Relaxed structures: LiNiOS

Films of LiNiOS with (11-20) faces were cut to different thicknesses. Each has the bulk's composition, and bare surfaces. Indices refer to the conventional cell of the ordered crystal (P3m1). The in-plane lattice was held at the bulk's, and all atoms relaxed.

The (11-20) surface of LiNiOS (P3m1), 4.5 Å film, relaxed in PBEsol:
12
Lattice="5.6653 0 0 0 5.2049 0 0 0 16.005" pbc="T T F"
S 4.618 4.223 6.361
O 1.236 1.077 6.695
Ni 0.135 2.528 6.708
Li 2.553 2.573 6.677
Li 2.452 0.038 8.003
S 4.439 1.602 8.003
O 1.383 3.591 8.003
Ni 0.136 5.196 8.003
O 1.236 1.077 9.31
Ni 0.135 2.528 9.297
Li 2.553 2.573 9.328
S 4.618 4.223 9.644

The (11-20) surface of LiNiOS (P3m1), 6.0 Å film, relaxed in PBEsol:
16
Lattice="5.6653 0 0 0 5.2049 0 0 0 17.5075" pbc="T T F"
S 4.703 4.254 6.086
Li 2.345 4.907 6.375
O 1.272 1.166 6.739
Ni 0.236 2.7 6.687
O 1.493 3.868 7.709
Ni 0.159 0.042 7.767
S 4.617 1.778 8.095
Li 2.172 2.105 8.134
S 4.617 4.38 9.412
Li 2.172 4.707 9.373
Ni 0.159 2.644 9.741
O 1.493 1.266 9.798
Ni 0.236 0.097 10.821
O 1.272 3.768 10.768
Li 2.345 2.304 11.132
S 4.703 1.652 11.422

The (11-20) surface of LiNiOS (P3m1), 7.5 Å film, relaxed in PBEsol:
20
Lattice="5.6653 0 0 0 5.2049 0 0 0 19.0101" pbc="T T F"
Li 2.816 1.701 5.757
S 4.365 3.5 5.991
O 1.573 0.991 6.832
Ni 0.405 2.41 6.846
Li 2.679 4.688 7.339
S 4.118 2.304 7.841
O 1.045 3.775 8.011
Ni 0.564 0.322 8.255
O 0.929 1.611 9.505
Li 2.227 2.994 9.505
Ni 5.448 3.068 9.505
S 4.421 4.993 9.505
Ni 0.564 0.322 10.755
O 1.045 3.775 10.999
S 4.118 2.304 11.169
Li 2.679 4.688 11.671
O 1.573 0.991 12.178
Ni 0.405 2.41 12.164
S 4.365 3.5 13.019
Li 2.816 1.701 13.253
